Relaxed structures: MgY2Ag

Films of MgY2Ag with (110) faces were cut to different thicknesses. Each has the bulk's composition, and bare surfaces. The in-plane lattice was held at the bulk's, and all atoms relaxed.

MgY2Ag (P4/mmm), relaxed in PBEsol:
{"group": "P4/mmm", "cell": {"a": 3.675, "c": 7.265}, "sites": [["Ag", "1d", 0.5, 0.5, 0.5], ["Mg", "1c", 0.5, 0.5, 0], ["Y", "2g", 0, 0, 0.2621]]}

The (110) surface of MgY2Ag (P4/mmm), 5.2 Å film, relaxed in r2SCAN:
8
Lattice="7.4542 0 0 0 5.2468 0 0 0 15.6045" pbc="T T F"
Mg 0 0 6.331
Y 1.927 2.623 6.636
Y 5.527 2.623 6.636
Ag 3.727 0 6.66
Ag 3.727 2.623 8.944
Y 1.927 0 8.969
Y 5.527 0 8.969
Mg 0 2.623 9.274

The (110) surface of MgY2Ag (P4/mmm), 5.2 Å film, relaxed in PBEsol:
8
Lattice="7.2651 0 0 0 5.1972 0 0 0 15.6045" pbc="T T F"
Mg 0 0 6.201
Ag 3.633 0 6.603
Y 1.857 2.599 6.705
Y 5.408 2.599 6.705
Y 1.857 0 8.9
Y 5.408 0 8.9
Ag 3.633 2.599 9.001
Mg 0 2.599 9.404

The (110) surface of MgY2Ag (P4/mmm), 7.8 Å film, relaxed in r2SCAN:
12
Lattice="7.4542 0 0 0 5.2468 0 0 0 18.209" pbc="T T F"
Mg 0 0 6.44
Y 1.975 2.623 6.545
Y 5.479 2.623 6.545
Ag 3.727 0 6.7
Y 1.937 0 9.104
Y 5.518 0 9.104
Mg 0 2.623 9.104
Ag 3.727 2.623 9.104
Ag 3.727 0 11.509
Y 1.975 2.623 11.664
Y 5.479 2.623 11.664
Mg 0 0 11.769

The (110) surface of MgY2Ag (P4/mmm), 7.8 Å film, relaxed in PBEsol:
12
Lattice="7.2651 0 0 0 5.1972 0 0 0 18.209" pbc="T T F"
Mg 0 0 6.425
Y 1.923 2.599 6.568
Y 5.342 2.599 6.568
Ag 3.633 0 6.712
Y 1.87 0 9.104
Y 5.395 0 9.104
Mg 0 2.599 9.104
Ag 3.633 2.599 9.104
Ag 3.633 0 11.497
Y 1.923 2.599 11.641
Y 5.342 2.599 11.641
Mg 0 0 11.784

The (110) surface of MgY2Ag (P4/mmm), 10.4 Å film, relaxed in r2SCAN:
16
Lattice="7.4542 0 0 0 5.2468 0 0 0 20.8135" pbc="T T F"
Mg 0 0 6.439
Y 1.979 2.623 6.537
Y 5.476 2.623 6.537
Ag 3.727 0 6.687
Ag 3.727 2.623 9.013
Y 1.954 0 9.094
Y 5.5 0 9.094
Mg 0 2.623 9.101
Mg 0 0 11.712
Y 1.954 2.623 11.72
Y 5.5 2.623 11.72
Ag 3.727 0 11.8
Ag 3.727 2.623 14.126
Y 1.979 0 14.276
Y 5.476 0 14.276
Mg 0 2.623 14.375

The (110) surface of MgY2Ag (P4/mmm), 10.4 Å film, relaxed in PBEsol:
16
Lattice="7.2651 0 0 0 5.1972 0 0 0 20.8135" pbc="T T F"
Mg 0 0 6.426
Y 1.928 2.599 6.588
Y 5.338 2.599 6.588
Ag 3.633 0 6.701
Y 1.883 0 9.098
Y 5.382 0 9.098
Mg 0 2.599 9.131
Ag 3.633 2.599 9.06
Mg 0 0 11.682
Y 1.883 2.599 11.716
Y 5.382 2.599 11.716
Ag 3.633 0 11.753
Ag 3.633 2.599 14.112
Y 1.928 0 14.225
Y 5.338 0 14.225
Mg 0 2.599 14.387

The (110) surface of MgY2Ag (P4/mmm), 13.0 Å film, relaxed in r2SCAN:
20
Lattice="7.4542 0 0 0 5.2468 0 0 0 23.4179" pbc="T T F"
Mg 0 0 6.445
Y 1.978 2.623 6.51
Y 5.476 2.623 6.51
Ag 3.727 0 6.679
Ag 3.727 2.623 9.027
Y 1.959 0 9.095
Y 5.496 0 9.095
Mg 0 2.623 9.091
Mg 0 0 11.709
Ag 3.727 0 11.709
Y 1.974 2.623 11.709
Y 5.48 2.623 11.709
Y 1.959 0 14.323
Y 5.496 0 14.323
Mg 0 2.623 14.327
Ag 3.727 2.623 14.391
Ag 3.727 0 16.739
Y 1.978 2.623 16.908
Y 5.476 2.623 16.908
Mg 0 0 16.973

The (110) surface of MgY2Ag (P4/mmm), 13.0 Å film, relaxed in PBEsol:
20
Lattice="7.2651 0 0 0 5.1972 0 0 0 23.4179" pbc="T T F"
Mg 0 0 6.456
Y 1.927 2.599 6.566
Y 5.339 2.599 6.566
Ag 3.633 0 6.71
Y 1.891 0 9.117
Y 5.374 0 9.117
Mg 0 2.599 9.122
Ag 3.633 2.599 9.062
Mg 0 0 11.709
Ag 3.633 0 11.709
Y 1.905 2.599 11.709
Y 5.36 2.599 11.709
Y 1.891 0 14.301
Y 5.374 0 14.301
Mg 0 2.599 14.296
Ag 3.633 2.599 14.356
Ag 3.633 0 16.708
Y 1.927 2.599 16.852
Y 5.339 2.599 16.852
Mg 0 0 16.961
